Crystal record: MgIn3 (Cmmm)

The starting structure is that of In (I4/mmm), with 1/4 of the In replaced by Mg in one ordered arrangement.

Method
Structure relaxed by PBEsol in the program Quantum ESPRESSO. Relaxed separately: the machine-learned potential SevenNet-0.

Computing times, on virtual CPUs of a shared server
Method | k-points | One run
PBEsol (Quantum ESPRESSO) | 7×7×11 | 1.9 min on 4 CPUs
revTPSS (VASP) | 7×7×11 | not given
SevenNet-0 | n/a | under 1 s on 1 CPU
One run is the wall time to compute the 4-atom cell from scratch, at fixed geometry with those k-points, plus any analysis of its bands, orbitals and charges, which differs between methods.

The density of states is a broadened average over interpolated bands, and can be 20% or more from the value at the Fermi level itself. The Fermi velocity is from interpolated bands, which at times puts it 10 to 20% too low. A review of the runs doubts the density of states and mean Fermi velocity, as the k-mesh, or the interpolation on it, may be too coarse.

Structure
data_MgIn3
_symmetry_space_group_name_H-M 'Cmmm'
_symmetry_Int_Tables_number 65
_cell_length_a 6.414
_cell_length_b 9.039
_cell_length_c 3.306
_cell_angle_alpha 90
_cell_angle_beta 90
_cell_angle_gamma 90
loop_
_atom_site_label
_atom_site_fract_x
_atom_site_fract_y
_atom_site_fract_z
Mg1 0 0 0.5
In1 0.25 0.25 0
In2 0 0.5 0.5

Stability
At 0 K, SevenNet-0 finds no imaginary vibration in a supercell of 64 atoms.

Properties
Property | PBEsol | SevenNet-0
Formation energy (eV/atom) | −0.057 | −0.034
Volume per atom (Å³) | 23.96 | 25.71
Bulk modulus (GPa) | n/a | 38
Density of states at E_F (states/eV per atom) | 0.41 | n/a
Mean Fermi velocity (10⁵ m/s) | 10.0 | n/a

It has no band gap in PBEsol, and the states at the Fermi level are mainly In p and In s.